Relaxed structures: W3MoS4Te4

The amount of Bi in W3MoS4Te4 was varied, by putting it in place of one Te atom (site 4 of 4) in cells of 36 and 12 atoms. In each cell the atoms and the lattice relaxed.

Bi substituting for Te (site 4 of 4) in W3MoS4Te4 (P3m1), 8.33% Bi, relaxed in rev-vdW-DF2 (VASP):
{"group": "P31m", "cell": {"a": 5.797, "c": 26.429}, "sites": [["Bi", "1a", 0, 0, 0.7033], ["Mo", "3c", 0, 0.6677, 0.6218], ["S", "1a", 0, 0, 0.0498], ["S", "1a", 0, 0, 0.5681], ["S", "2b", "1/3", "2/3", 0.0498], ["S", "2b", "1/3", "2/3", 0.5676], ["S", "3c", 0, 0.6663, 0.8214], ["S", "3c", 0, 0.6667, 0.9364], ["Te", "1a", 0, 0, 0.1787], ["Te", "2b", "1/3", "2/3", 0.1787], ["Te", "2b", "1/3", "2/3", 0.6949], ["Te", "3c", 0, 0.6666, 0.3086], ["Te", "3c", 0, 0.6668, 0.4525], ["W", "1a", 0, 0, 0.3805], ["W", "1a", 0, 0, 0.8789], ["W", "2b", "1/3", "2/3", 0.3805], ["W", "2b", "1/3", "2/3", 0.879], ["W", "3c", 0, 0.6667, 0.1059]]}

Bi substituting for Te (site 4 of 4) in W3MoS4Te4 (P3m1), 25% Bi, relaxed in rev-vdW-DF2 (VASP):
12
Lattice="3.3278 0 0 -1.6639 2.882 0 0 0 26.8091" pbc="T T T"
S 1.664 0.961 1.365
W 0 1.921 2.859
Te 1.664 0.961 4.789
Te 0 1.921 8.232
W 1.664 0.961 10.14
Te 0 1.921 12.052
S 1.664 0.961 15.135
Mo 0 1.921 16.554
Bi 1.664 0.961 18.816
S 0 1.921 22.111
W 1.664 0.961 23.638
S 0 1.921 25.165
